GeSnAs2 (R3m)

This crystal was modelled from PbSnAs2 (R3m; itself made from InP by substitution) by replacing Pb by Ge.

How was it computed?
We optimised the atoms and lattice with plane-wave PBE+D3(BJ) in GPAW, keeping the symmetry. For comparison we relaxed it with the machine-learned potential PET-OMat-S+D3(BJ).

Computing times, on virtual CPUs of a shared server
Method | k-points | One run
PBE+D3(BJ) (GPAW) | 10×10×10 | 3.6 min on 6 CPUs
r2SCAN+rVV10 (VASP) | 10×10×10 | not given
PET-OMat-S+D3(BJ) | n/a | under 1 s on 1 CPU
One run is the wall time to compute the 4-atom cell from scratch, at fixed geometry with those k-points, plus any analysis of its bands, orbitals and charges, which differs between methods.

A machine-learned potential finds that this structure, once disturbed, distorts and gains at least 91 meV per atom.

What does the calculation predict?
Method | Formation energy (eV/atom) | Volume per atom (Å³)
PBE+D3(BJ) | 0.120 | 29.04
PET-OMat-S+D3(BJ) | 0.119 | 29.48

It has no band gap in PBE+D3(BJ).

What is known of its stability?
At 0 K, PET-OMat-S+D3(BJ) finds it unstable against strain. In PBE+D3(BJ) it is unstable against its elements.

Where are the atoms?
{"space_group": "R3m (No. 160, hexagonal axes)", "abc_angstrom": [3.964, 3.964, 25.614], "angles": [90, 90, 120], "sites": [["As", "3a", 0, 0, 0.115], ["As", "3a", 0, 0, 0.6288], ["Sn", "3a", 0, 0, 0.0121], ["Ge", "3a", 0, 0, 0.4941]]}

Sn has 4 As at 2.62 to 2.63 Å; Ge has 3 As at 2.57 Å.